Crystal record: Sm4ScCo5Ge5 (R3m)

The starting structure is that of ScZr4Ni5Sn5 (R3m), with Zr replaced by Sm, Ni replaced by Co, and Sn replaced by Ge.

VASP relaxed the atoms and the lattice in PBE, with PBE PAW potentials (Sc_sv, Co, Ge_d, Sm_3), a 520 eV cutoff, Gaussian smearing of 0.1 eV and 7×7×7 k-points along the computed cell's own vectors. The spins are collinear and spin–orbit coupling is left out, so no moment has an orbital part. An atom's moment is the part within a sphere round it, so the atoms' moments needn't add up to the cell's.

Computing times, on virtual CPUs of a shared Intel Xeon server
Method | k-points | Work | Runs | Total CPU time
PBE (VASP) | 7×7×7 | 1 cell of 15 atoms, relaxed | 5 | 8.8 h
A total includes any relaxation, mostly from another method's geometry, and further runs for band edges, spin states, other properties or references, whose cells and meshes can differ.

The atoms moved far, or the cell changed much in shape, as it relaxed. So its bonds may not be those of the starting structure. The 4f electrons of Sm are frozen in the core, as in Sm³⁺, so no computed moment includes theirs. By Hund's rules the free ion has 0.71 μB, from spin and orbit together, and a crystal's field can lower that. The PBE formation energy is against the pure elements, each relaxed by the same method, and has no fitted corrections. In a test on known compounds, such values lay typically 0.05 eV per atom from measured enthalpies, and over 0.18 in one case of ten. It doesn't show whether the crystal is stable against other compounds.

The crystal is trigonal (R3m). Its 15-atom cell in JSON:
{"lattice_angstrom": [[2.0394, 3.5323, 0.0], [-2.0394, 3.5323, 0.0], [0.0, -2.3549, 20.9891]], "species": ["Sc", "Co", "Co", "Co", "Co", "Co", "Ge", "Ge", "Ge", "Ge", "Ge", "Sm", "Sm", "Sm", "Sm"], "fractional": [[0.9516, 0.9516, 0.8548], [0.9906, 0.9906, 0.9717], [0.3917, 0.3917, 0.1752], [0.794, 0.794, 0.382], [0.1965, 0.1965, 0.5895], [0.5995, 0.5995, 0.7984], [0.648, 0.648, 0.9441], [0.8564, 0.8564, 0.5692], [0.2585, 0.2585, 0.7754], [0.0511, 0.0511, 0.1534], [0.454, 0.454, 0.3621], [0.3486, 0.3486, 0.0457], [0.7506, 0.7506, 0.2519], [0.1532, 0.1532, 0.4596], [0.5556, 0.5556, 0.6668]]}

Spin moments in μB, without the 4f electrons of Sm, in the same order of atoms:
PBE: 0.00 0.00 0.00 0.00 0.00 0.00 0.00 0.00 0.00 0.00 0.00 0.00 0.00 0.00 0.00

Net spin moment of the 15-atom cell, without the 4f electrons of Sm: PBE gives 0.00 μB
Formation energy: PBE gives −0.385 eV/atom
Volume: PBE gives 20.16 Å³ per atom

In PBE the state given has no atom with a moment of 0.1 μB or more, and no gap or one of under 0.1 eV. Its spins started with sizes of 2.5 μB on Co. The crystal was first relaxed from a start with parallel spins, and two other patterns of signs were then tried at that geometry. Both ended with much the same moments as the first. An order that wasn't tried may lie lower. The relaxation kept the symmetry of the atoms and their starting spins. Any distortions of under 0.02 Å were then averaged out.